Relaxed structures: TiSi2O6

Hydrostatic pressure was applied to TiSi2O6. The atoms and the lattice relaxed at each pressure.

TiSi2O6 (C222), at 3 GPa, relaxed in PBE (GPAW):
{"group": "C222", "cell": {"a": 5.153, "b": 9.399, "c": 5.839}, "sites": [["O", "4g", 0, 0.215, 0], ["O", "8l", 0.2022, 0.3896, 0.6789], ["Si", "4k", 0.25, 0.25, 0.8401], ["Ti", "2c", 0, 0.5, 0.5]]}

TiSi2O6 (C222), at 6 GPa, relaxed in PBE (GPAW):
{"group": "C222", "cell": {"a": 5.108, "b": 9.271, "c": 5.815}, "sites": [["O", "4g", 0, 0.2144, 0], ["O", "8l", 0.2077, 0.3913, 0.6784], ["Si", "4k", 0.25, 0.25, 0.8396], ["Ti", "2c", 0, 0.5, 0.5]]}
